Relaxed structures: CoCrO4

Films of CoCrO4 with (110) faces were cut to different thicknesses. Each has the bulk's composition, and bare surfaces. The in-plane lattice was held at the bulk's, and all atoms relaxed.

CoCrO4 (Cmcm), spin-polarized, relaxed in HSE06:
{"group": "Cmcm", "cell": {"a": 5.46, "b": 8.343, "c": 6.398}, "sites": [["Co", "4a", 0, 0, 0], ["Cr", "4c", 0, 0.3549, 0.75], ["O", "8f", 0, 0.2429, 0.5482], ["O", "8g", 0.2477, 0.0323, 0.25]]}

CoCrO4 (Cmcm), spin-polarized, relaxed in r2SCAN:
{"group": "Cmcm", "cell": {"a": 5.48, "b": 8.182, "c": 6.249}, "sites": [["Co", "4a", 0, 0, 0], ["Cr", "4c", 0, 0.3573, 0.75], ["O", "8f", 0, 0.2407, 0.5403], ["O", "8g", 0.2451, 0.0274, 0.25]]}

The (110) surface of CoCrO4 (Cmcm), 4.5 Å film, spin-polarized, relaxed in HSE06:
12
Lattice="6.4023 0 0 0 4.9838 0 0 0 16.178" pbc="T T F"
O 3.498 0.239 6.484
O 6.105 0.239 6.484
Cr 4.802 4.732 7.245
O 1.601 3.012 7.504
O 4.802 3.054 7.495
Co 0 1.83 8.089
Co 3.201 1.83 8.089
O 1.601 0.607 8.683
O 4.802 0.649 8.674
Cr 1.601 3.913 8.933
O 0.297 3.422 9.694
O 2.904 3.422 9.694

The (110) surface of CoCrO4 (Cmcm), 4.5 Å film, spin-polarized, relaxed in PBEsol (doubtful):
12
Lattice="5.8611 0 0 0 4.7903 0 0 0 16.178" pbc="T T F"
O 3.037 0.518 6.633
O 5.755 0.518 6.633
Cr 4.396 4.638 7.293
O 1.465 2.741 7.383
O 4.396 2.922 7.38
Co 0 1.759 8.089
Co 2.931 1.759 8.089
O 1.465 0.597 8.798
O 4.396 0.778 8.795
Cr 1.465 3.671 8.885
O 0.106 3.001 9.545
O 2.825 3.001 9.545

The (110) surface of CoCrO4 (Cmcm), 4.5 Å film, spin-polarized, relaxed in r2SCAN:
12
Lattice="6.2489 0 0 0 4.925 0 0 0 16.178" pbc="T T F"
O 3.363 0.323 6.535
O 6.01 0.323 6.535
Cr 4.687 4.702 7.279
O 1.562 2.998 7.422
O 4.687 2.995 7.454
Co 0 1.809 8.089
Co 3.124 1.809 8.089
O 1.562 0.623 8.724
O 4.687 0.619 8.756
Cr 1.562 3.84 8.899
O 0.239 3.295 9.643
O 2.886 3.295 9.643

The (110) surface of CoCrO4 (Cmcm), 8.9 Å film, spin-polarized, relaxed in HSE06:
24
Lattice="6.4023 0 0 0 4.9838 0 0 0 20.6347" pbc="T T F"
Cr 4.802 4.34 6.594
O 3.454 0.176 6.808
O 6.149 0.176 6.808
O 1.601 2.287 7
O 4.802 2.76 7.065
Co 0.108 1.852 8.007
Co 3.093 1.852 8.007
O 1.601 0.827 9.152
O 4.802 1.243 9.201
O 0.303 3.512 9.214
O 2.898 3.512 9.214
Cr 1.601 4.264 9.754
Cr 4.802 1.228 10.881
O 3.504 1.979 11.421
O 6.1 1.979 11.421
O 1.601 4.249 11.434
O 4.802 4.664 11.483
Co 3.309 3.639 12.628
Co 6.294 3.639 12.628
O 1.601 2.732 13.569
O 4.802 3.205 13.634
O 0.253 0.331 13.827
O 2.948 0.331 13.827
Cr 1.601 1.152 14.041

The (110) surface of CoCrO4 (Cmcm), 8.9 Å film, spin-polarized, relaxed in PBEsol (doubtful):
24
Lattice="5.8611 0 0 0 4.7903 0 0 0 20.6347" pbc="T T F"
Cr 4.396 4.235 6.71
O 3.032 0.282 7.007
O 5.76 0.282 7.007
O 1.465 2.359 7.119
O 4.396 2.563 7.133
Co 0.072 1.791 8.074
Co 2.858 1.791 8.074
O 1.465 0.951 9.085
O 4.396 1.184 9.2
O 0.144 3.321 9.156
O 2.786 3.321 9.156
Cr 1.465 4.106 9.712
Cr 4.396 1.172 10.923
O 1.465 4.094 11.435
O 3.075 1.957 11.478
O 5.717 1.957 11.478
O 4.396 4.327 11.549
Co 3.003 3.487 12.56
Co 5.789 3.487 12.56
O 1.465 2.715 13.502
O 4.396 2.919 13.516
O 0.101 0.206 13.627
O 2.829 0.206 13.627
Cr 1.465 1.043 13.925

The (110) surface of CoCrO4 (Cmcm), 8.9 Å film, spin-polarized, relaxed in r2SCAN:
24
Lattice="6.2489 0 0 0 4.925 0 0 0 20.6347" pbc="T T F"
Cr 4.687 4.303 6.569
O 3.335 0.207 6.83
O 6.038 0.207 6.83
O 1.562 2.344 7.037
O 4.687 2.706 7.074
Co 0.102 1.847 7.994
Co 3.023 1.847 7.994
O 1.562 0.876 9.144
O 4.687 1.216 9.177
O 0.25 3.465 9.211
O 2.874 3.465 9.211
Cr 1.562 4.229 9.757
Cr 4.687 1.198 10.878
O 3.375 1.961 11.424
O 5.998 1.961 11.424
O 1.562 4.211 11.458
O 4.687 4.551 11.49
Co 3.226 3.58 12.641
Co 6.147 3.58 12.641
O 1.562 2.721 13.56
O 4.687 3.083 13.598
O 0.211 0.294 13.804
O 2.914 0.294 13.804
Cr 1.562 1.124 14.065

The (110) surface of CoCrO4 (Cmcm), 13.4 Å film, spin-polarized, relaxed in HSE06:
36
Lattice="6.4023 0 0 0 4.9838 0 0 0 25.0913" pbc="T T F"
Cr 4.802 4.258 6.541
O 3.457 0.099 6.752
O 6.146 0.099 6.752
O 1.601 2.208 6.928
O 4.802 2.678 7.016
Co 0.107 1.776 7.946
Co 3.094 1.776 7.946
O 1.601 0.768 9.08
O 0.301 3.449 9.125
O 2.9 3.449 9.125
O 4.802 1.183 9.192
Cr 1.601 4.198 9.66
Cr 4.802 1.199 10.873
O 1.601 4.179 11.336
O 3.512 1.974 11.397
O 6.092 1.974 11.397
O 4.802 4.641 11.506
Co 0 3.661 12.546
Co 3.201 3.661 12.546
O 1.601 2.681 13.586
O 0.31 0.364 13.695
O 2.891 0.364 13.695
O 4.802 3.143 13.755
Cr 1.601 1.139 14.218
Cr 4.802 3.123 15.431
O 1.601 1.155 15.9
O 4.802 1.57 16.011
O 3.502 3.873 15.966
O 6.101 3.873 15.966
Co 3.308 0.562 17.145
Co 6.295 0.562 17.145
O 1.601 4.644 18.075
O 4.802 0.13 18.163
O 0.256 2.239 18.339
O 2.945 2.239 18.339
Cr 1.601 3.063 18.55

The (110) surface of CoCrO4 (Cmcm), 13.4 Å film, spin-polarized, relaxed in PBEsol (doubtful):
36
Lattice="5.8611 0 0 0 4.7903 0 0 0 25.0913" pbc="T T F"
Cr 4.396 4.243 6.698
O 3.029 0.292 6.98
O 5.762 0.292 6.98
O 1.465 2.362 7.12
O 4.396 2.576 7.121
Co 0.071 1.801 8.07
Co 2.86 1.801 8.07
O 1.465 0.959 9.077
O 4.396 1.194 9.191
O 0.147 3.315 9.157
O 2.784 3.315 9.157
Cr 1.465 4.12 9.699
Cr 4.396 1.187 10.931
O 1.465 4.101 11.425
O 3.097 1.996 11.501
O 5.694 1.996 11.501
O 4.396 4.374 11.594
Co 0 3.519 12.546
Co 2.931 3.519 12.546
O 1.465 2.664 13.497
O 0.167 0.252 13.59
O 2.764 0.252 13.59
O 4.396 2.936 13.666
Cr 1.465 1.06 14.161
Cr 4.396 2.918 15.392
O 1.465 1.053 15.9
O 3.077 3.722 15.935
O 5.714 3.722 15.935
O 4.396 1.288 16.014
Co 3.002 0.446 17.021
Co 5.79 0.446 17.021
O 1.465 4.462 17.97
O 4.396 4.676 17.971
O 0.099 1.955 18.111
O 2.832 1.955 18.111
Cr 1.465 2.795 18.393
